Computed properties of Ag8Sn (I4/mmm)

Ag8Sn was derived from Au8Sn (Immm) by replacing Au by Ag.

Method
Structure relaxed by r2SCAN in our DFT code. Relaxed separately: the hybrid HSE06 (our DFT code), PBEsol (our DFT code) and the machine-learned potential SevenNet-l3i5.

Computing times, on virtual CPUs of a shared AMD EPYC server
Method | k-points | One run
r2SCAN (our DFT code) | 8×8×8 | 67 s on 1 CPU
PBEsol (our DFT code) | 8×8×8 | 43 s on 1 CPU
SCAN (VASP) | 8×8×8 | not given
MS-B86bl (VASP) | 8×8×8 | not given
HSE06 (our DFT code) | 8×8×8 | 63 s on 16 CPUs
HSE12s (our DFT code) | 8×8×8 | 66 s on 16 CPUs
SevenNet-l3i5 | n/a | under 1 s on 1 CPU
One run is the wall time to compute the 9-atom cell from scratch, at fixed geometry with those k-points, plus any analysis of its bands, orbitals and charges, which differs between methods.

r2SCAN: This metal's shear constants change too much with the k-mesh or smearing to give. HSE06 tends to make a metal's bands too wide and its moments too large, so a GGA is often nearer to measurement. The density of states is a broadened average over interpolated bands, and can be 20% or more from the value at the Fermi level itself.

Structure
{"space_group": "I4/mmm (No. 139)", "abc_angstrom": [8.891, 8.891, 4.088], "angles": [90, 90, 90], "sites": [["Sn", "2a", 0, 0, 0], ["Ag", "8i", 0, 0.3368, 0], ["Ag", "8h", 0.3303, 0.3303, 0]]}

Properties
Method | Formation energy (eV/atom) | Volume per atom (Å³) | Bulk modulus (GPa) | Density of states within 0.4 eV of E_F (states/eV per atom)
r2SCAN | 0.015 | 17.95 | 96 | 0.25
HSE06 | −0.008 | 18.32 | n/a | 0.22
PBEsol | −0.019 | 17.30 | 111 | 0.26
SevenNet-l3i5 | −0.005 | 18.71 | 83 | n/a

It has no band gap in r2SCAN, and the states at the Fermi level are mainly Ag s and Sn p. It has none in HSE06 or HSE12s either. With 11×11×11 k-points in place of 8×8×8, r2SCAN gives a density of states within 0.4 eV of E_F of 0.27 states/eV per atom. Local-orbital vdW-DF2 in the program SIESTA disagrees on the volume per atom, giving 21.12 Å³.

Stability
At 0 K, PBEsol finds no imaginary vibration at the zone centre.